Computed properties of HfZrTi2S8 (P3m1)

The starting structure is that of HfS2 (P-3m1), with 1/2 of the Hf replaced by Ti and 1/4 of the Hf replaced by Zr in one ordered arrangement.

Method
Structure relaxed by PBE+D3(BJ) in the program GPAW. Also run on that structure: the hybrid HSEsol (VASP).

Computing times, on virtual CPUs of a shared server
Method | k-points | One run
PBE+D3(BJ) (GPAW) | 9×9×1 | 3.1 min on 2 CPUs
r2SCAN (Quantum ESPRESSO) | 9×9×1 | not given
HSEsol (VASP) | 5×5×1 | not given
One run is the wall time to compute the 12-atom cell from scratch, at fixed geometry with those k-points, plus any analysis of its bands, orbitals and charges, which differs between methods.

The HSEsol k-mesh misses a band edge, which was reached by a step of 0.08 eV along the PBE+D3(BJ) bands. The formation energy's elemental references include the S8 molecule.

Structure
data_HfZrTi2S8
_symmetry_space_group_name_H-M 'P3m1'
_symmetry_Int_Tables_number 156
_cell_length_a 3.503
_cell_length_b 3.503
_cell_length_c 22.452
_cell_angle_alpha 90
_cell_angle_beta 90
_cell_angle_gamma 120
loop_
_atom_site_label
_atom_site_fract_x
_atom_site_fract_y
_atom_site_fract_z
S1 0.6667 0.3333 0.1853
S2 0.3333 0.6667 0.0652
S3 0.6667 0.3333 0.4283
S4 0.3333 0.6667 0.3073
S5 0.6667 0.3333 0.6866
S6 0.3333 0.6667 0.5635
S7 0.6667 0.3333 0.9432
S8 0.3333 0.6667 0.8206
Ti1 0 0 0.0042
Ti2 0 0 0.2463
Zr1 0 0 0.4959
Hf1 0 0 0.7536

Properties
Method | Band gap (eV) | Formation energy (eV/atom) | Volume per atom (Å³)
PBE+D3(BJ) | 0.05 | −1.535 | 19.89
HSEsol | 0.72 | n/a | n/a

G0W0@PBE in the program VASP has no result, as it needs a gap in the underlying bands, and they have none. The tight-binding model GFN1-xTB has no result, as it failed a test of convergence.

Stability
At 0 K, the machine-learned potential PET-MAD-S 1.6+D3(BJ) finds a vibration that is very soft or unstable.